Relaxed structures: TaCo2Al5

One point defect at a time was put into TaCo2Al5: Co vacancy; Ta vacancy. The perfect cell has 40 atoms. Its lattice was held, and the atoms relaxed.

A neutral Co vacancy in TaCo2Al5 (I4/mmm), 40-atom cell, relaxed in r2SCAN:
{"group": "I4", "cell": {"a": 8.705, "c": 14.238}, "sites": [["Al", "2a", 0, 0, 0.2999], ["Al", "4b", 0, 0.5, 0.1527], ["Al", "4b", 0, 0.5, 0.4467], ["Al", "8c", 0.0969, 0.8066, 0.6488], ["Al", "8c", 0.0976, 0.8, 0.9476], ["Al", "8c", 0.0989, 0.2986, 0.7983], ["Al", "8c", 0.0997, 0.7991, 0.1534], ["Al", "8c", 0.1021, 0.797, 0.45], ["Co", "2a", 0, 0, 0.0447], ["Co", "8c", 0.1006, 0.3044, 0.5427], ["Co", "8c", 0.103, 0.2993, 0.0574], ["Ta", "2a", 0, 0, 0.8005], ["Ta", "8c", 0.0989, 0.2991, 0.3017]]}

A neutral Co vacancy in TaCo2Al5 (I4/mmm), 40-atom cell, relaxed in PBEsol:
{"group": "I4", "cell": {"a": 8.693, "c": 14.248}, "sites": [["Al", "2a", 0, 0, 0.7007], ["Al", "4b", 0, 0.5, 0.0529], ["Al", "4b", 0, 0.5, 0.3465], ["Al", "8c", 0.0969, 0.8067, 0.0488], ["Al", "8c", 0.0976, 0.8001, 0.3474], ["Al", "8c", 0.099, 0.2987, 0.1985], ["Al", "8c", 0.0997, 0.7991, 0.5536], ["Al", "8c", 0.1018, 0.7976, 0.8498], ["Co", "2a", 0, 0, 0.4446], ["Co", "8c", 0.1006, 0.3045, 0.9427], ["Co", "8c", 0.1032, 0.2994, 0.4575], ["Ta", "2a", 0, 0, 0.2001], ["Ta", "8c", 0.0989, 0.2992, 0.7017]]}

A neutral Co vacancy in TaCo2Al5 (I4/mmm), 40-atom cell, relaxed in r2SCAN+rVV10:
{"group": "I4", "cell": {"a": 8.69, "c": 14.21}, "sites": [["Al", "2a", 0, 0, 0.2999], ["Al", "4b", 0, 0.5, 0.1528], ["Al", "4b", 0, 0.5, 0.4467], ["Al", "8c", 0.0969, 0.8066, 0.6488], ["Al", "8c", 0.0976, 0.8001, 0.9475], ["Al", "8c", 0.0989, 0.2986, 0.7983], ["Al", "8c", 0.0997, 0.7991, 0.1535], ["Al", "8c", 0.102, 0.7972, 0.45], ["Co", "2a", 0, 0, 0.0448], ["Co", "8c", 0.1007, 0.3045, 0.5428], ["Co", "8c", 0.1029, 0.2993, 0.0573], ["Ta", "2a", 0, 0, 0.8006], ["Ta", "8c", 0.099, 0.2992, 0.3017]]}

A neutral Ta vacancy in TaCo2Al5 (I4/mmm), 40-atom cell, relaxed in r2SCAN:
{"group": "I4/m", "cell": {"a": 8.705, "c": 14.238}, "sites": [["Al", "2b", 0, 0, 0.5], ["Al", "8g", 0, 0.5, 0.1461], ["Al", "8h", 0.0977, 0.2946, 0], ["Al", "16i", 0.0995, 0.8005, 0.3526], ["Al", "16i", 0.101, 0.7994, 0.147], ["Co", "4e", 0, 0, 0.2416], ["Co", "16i", 0.0995, 0.3002, 0.2555], ["Ta", "8h", 0.1029, 0.3, 0.5]]}

A neutral Ta vacancy in TaCo2Al5 (I4/mmm), 40-atom cell, relaxed in PBEsol:
{"group": "I4/m", "cell": {"a": 8.693, "c": 14.248}, "sites": [["Al", "2b", 0, 0, 0.5], ["Al", "8g", 0, 0.5, 0.1462], ["Al", "8h", 0.0975, 0.2935, 0], ["Al", "16i", 0.0996, 0.8004, 0.3527], ["Al", "16i", 0.1011, 0.7994, 0.1471], ["Co", "4e", 0, 0, 0.2416], ["Co", "16i", 0.0995, 0.3002, 0.2557], ["Ta", "8h", 0.1026, 0.3002, 0.5]]}

A neutral Ta vacancy in TaCo2Al5 (I4/mmm), 40-atom cell, relaxed in r2SCAN+rVV10:
{"group": "I4/m", "cell": {"a": 8.69, "c": 14.21}, "sites": [["Al", "2b", 0, 0, 0.5], ["Al", "8g", 0, 0.5, 0.1461], ["Al", "8h", 0.0976, 0.2942, 0], ["Al", "16i", 0.0996, 0.8005, 0.3527], ["Al", "16i", 0.101, 0.7995, 0.1469], ["Co", "4e", 0, 0, 0.2418], ["Co", "16i", 0.0995, 0.3002, 0.2555], ["Ta", "8h", 0.1027, 0.3, 0.5]]}
